Mo2Co2Al (Immm)

This crystal was built from Ti2Co2Al (Immm) by replacing Ti by Mo.

r2SCAN: meta-GGA DFT (our DFT code), gave the structure
HSE06: hybrid DFT (our DFT code), relaxed for itself
PBEsol: plane-wave DFT (our DFT code), relaxed for itself
RPA@r2SCAN: random-phase approximation (VASP), at the r2SCAN geometry

Computing times, on virtual CPUs of a shared AMD EPYC server
Method | k-points | One run
r2SCAN (our DFT code) | 11×11×11 | 63 s on 1 CPU
r2SCAN (VASP) | 11×11×11 | not given
PBEsol (our DFT code) | 11×11×11 | 42 s on 1 CPU
r2SCAN (our DFT code, second run) | 11×11×11 | 97 s on 1 CPU
HSE06 (our DFT code) | 9×9×9 | 54 s on 6 CPUs
RPA@r2SCAN (VASP) | n/a | not given
One run is the wall time to compute the 5-atom cell from scratch, at fixed geometry with those k-points, plus any analysis of its bands, orbitals and charges, which differs between methods. The RPA's time for a cell covers about twenty starts of its program, on the primitive cell and several k-meshes, which count as one run.

The properties listed below are for a state with no moment on Co. The RPA's numerical error is about 5 meV per atom in a crystal with a clear gap and 15 in one without, or at times three times that, so it doesn't resolve smaller differences. Its formation energies count from magnetic elements whose own energies can be 0.1 to 0.2 eV per atom off. HSE06 tends to make a metal's bands too wide and its moments too large, so a GGA is often nearer to measurement. The density of states is a broadened average over interpolated bands, and can be 20% or more from the value at the Fermi level itself. A review of the runs doubts the formation energy from HSE06 (our DFT code), as the reference from which the result counts may be unsound.

Formation energy (eV/atom): r2SCAN gives 0.115, HSE06 gives 0.359, PBEsol gives −0.002, RPA@r2SCAN gives 0.098
Volume per atom (Å³): r2SCAN gives 13.26, HSE06 gives 13.09, PBEsol gives 13.11
Density of states at E_F (states/eV per atom): r2SCAN gives 0.97, HSE06 gives 0.55, PBEsol gives 1.02
Highest phonon at Γ (cm⁻¹): HSE06 gives 425, PBEsol gives 462

It has no band gap in r2SCAN, and the states at the Fermi level are mainly Mo d and Co d. It has none in HSE06 either. The force field EAM disagrees on the volume per atom, giving 14.42 Å³.

At 0 K, PBEsol finds it unstable against strain. In r2SCAN it is unstable against its elements.

data_Mo2Co2Al
_symmetry_space_group_name_H-M 'Immm'
_symmetry_Int_Tables_number 71
_cell_length_a 3.886
_cell_length_b 4.837
_cell_length_c 7.054
_cell_angle_alpha 90
_cell_angle_beta 90
_cell_angle_gamma 90
loop_
_atom_site_label
_atom_site_fract_x
_atom_site_fract_y
_atom_site_fract_z
Al1 0.5 0 0
Mo1 0 0 0.3023
Co1 0 0.2691 0